Computed properties of Ba2RuAgC (P4/mmm)

Ba2RuAgC was modelled from Ba2IrAgC (P4/mmm) by replacing Ir by Ru.

We optimised the atoms and lattice with plane-wave r2SCAN in our DFT code, keeping the symmetry. For comparison we relaxed it with PBEsol (our DFT code).

Computing times, on virtual CPUs of a shared AMD EPYC server
Method | k-points | One run
r2SCAN (our DFT code) | 6×6×9 | 83 s on 1 CPU
PBEsol (our DFT code) | 6×6×9 | 48 s on 1 CPU
rSCAN (VASP) | 6×6×9 | not given
HSE06 (our DFT code) | 5×5×7 | 71 s on 2 CPUs
PBEsol+DMFT (w2dynamics) | 10×6×6 | not given
One run is the wall time to compute the 5-atom cell from scratch, at fixed geometry with those k-points, plus any analysis of its bands, orbitals and charges, which differs between methods. DMFT's k-points and times are for primitive cells, which can have fewer atoms, and one run covers its bands and all the iterations of its loop.

A machine-learned potential finds that this structure, once disturbed, distorts and gains at least 35 meV per atom. The formation energy's elemental references include diamond-cubic C. The plasma energy is the unscreened one, from the bands' slopes on the Fermi surface, which was sampled on a fine grid of its own, and not on the k-mesh. It is not the plasmon's energy, which is shifted by transitions between bands. Among metals that have been measured, Drude fits to optical data mostly come within 10% of such values for simple and noble metals. They are up to about 40% lower for transition metals and their compounds, and lower still for strongly correlated ones. The mean over directions is a root mean square, and can be far from the value in any one direction: here the values in the basal plane and along c differ by a factor of up to 3.7. The product ρλ of resistivity and mean free path follows from the Fermi surface alone, which was sampled on a fine grid of its own, and not on the k-mesh. It assumes one mean free path λ for all electrons, and gives neither ρ nor λ by itself. The smaller it is, the less resistivity a thin film's or wire's surfaces add. As a guide to real films it is rough: among metals that have been measured, fits to resistivity against thickness match it for some, and are larger for most, at times tenfold. The mean over directions is a harmonic one, and can be far from the value in any one direction: here the values in the basal plane and along c differ by a factor of up to 9.2.

{"space_group": "P4/mmm (No. 123)", "abc_angstrom": [5.864, 5.864, 3.878], "angles": [90, 90, 90], "sites": [["C", "1b", 0, 0, 0.5], ["Ag", "1c", 0.5, 0.5, 0], ["Ba", "2e", 0, 0.5, 0.5], ["Ru", "1a", 0, 0, 0]]}

At 0 K, PBEsol finds it unstable, with imaginary vibration at the zone centre (down to 39i cm⁻¹). In r2SCAN it is unstable against its elements.

Method | Formation energy (eV/atom) | Volume per atom (Å³) | Drude plasma energy (mean over directions), in eV | Resistivity times mean free path, ρλ (mean over directions), in 10⁻¹⁶ Ω m²
r2SCAN | 0.057 | 26.67 | 3.75 | 20.3
PBEsol | 0.161 | 25.46 | 3.88 | 17.6

It has no band gap in r2SCAN, and the states at the Fermi level are mainly Ru d and C p. It has none in HSE06 either. Dynamical mean-field theory (PBEsol+DMFT in w2dynamics; U = 4.7 eV and J = 0.62 eV on Ru d) describes the paramagnet at 600 K. Such results depend on U and J. The paramagnet is a Fermi liquid. It has a mass enhancement of 1.1 and no large unscreened d moment.